Crystal record: Sc3Ga2B4Al3N12 (P3)

Sc3Ga2B4Al3N12 was modelled from ScGa2AlN4 (P3m1; itself made from AlN by substitution) by replacing 66.7% of the Ga by B in an ordered pattern.

The geometry is from r2SCAN (our DFT code, 500 eV cutoff) under symmetry constraints. Single-point runs followed with the hybrid HSE06 (VASP). Values from PBEsol (our DFT code) follow a separate relaxation.

Computing times, on virtual CPUs of a shared Intel Xeon (Granite Rapids) server
Method | k-points | One run
r2SCAN (our DFT code) | 4×4×2 | 68 s on 1 CPU
r2SCAN (VASP) | 4×4×2 | not given
PBEsol (our DFT code) | 4×4×2 | 45 s on 1 CPU
HSE06 (VASP) | 2×2×1 | not given
One run is the wall time to compute the 24-atom cell from scratch, at fixed geometry with those k-points, plus any analysis of its bands, orbitals and charges, which differs between methods.

A machine-learned potential finds that this structure, once disturbed, distorts and gains at least 115 meV per atom.

The crystal is trigonal, P3 (No. 143), with a = 5.234 Å, c = 9.935 Å. Its sites are N 1c (2/3, 1/3, 0.436), 1a (0, 0, 0.444), 1b (1/3, 2/3, 0.428), 3d (0.6086, 0.0004, 0.216), 1c (2/3, 1/3, 0.927), 1a (0, 0, 0.900), 1b (1/3, 2/3, 0.898), 3d (0.2897, 0.3359, 0.689); Al 3d (0.3290, 0.3371, 0.499); Sc 3d (0.3264, 0.3370, 0.001); B 1c (2/3, 1/3, 0.274), 1b (1/3, 2/3, 0.273), 1a (0, 0, 0.746), 1b (1/3, 2/3, 0.745); Ga 1a (0, 0, 0.256), 1c (2/3, 1/3, 0.738).

Property | r2SCAN | HSE06 | PBEsol
Band gap (eV) | 2.24 | 3.10 | 1.84
Formation energy (eV/atom) | −1.011 | n/a | −0.957
Volume per atom (Å³) | 9.82 | n/a | 9.75
Harmonic-mean electron mass (m_e) | 0.680 | n/a | 0.720

In r2SCAN the gap is direct in this ordered cell; the valence edge is mainly N p. mBJ in the program VASP has no result, as it failed a test of convergence.

At 0 K, PBEsol finds it unstable against strain.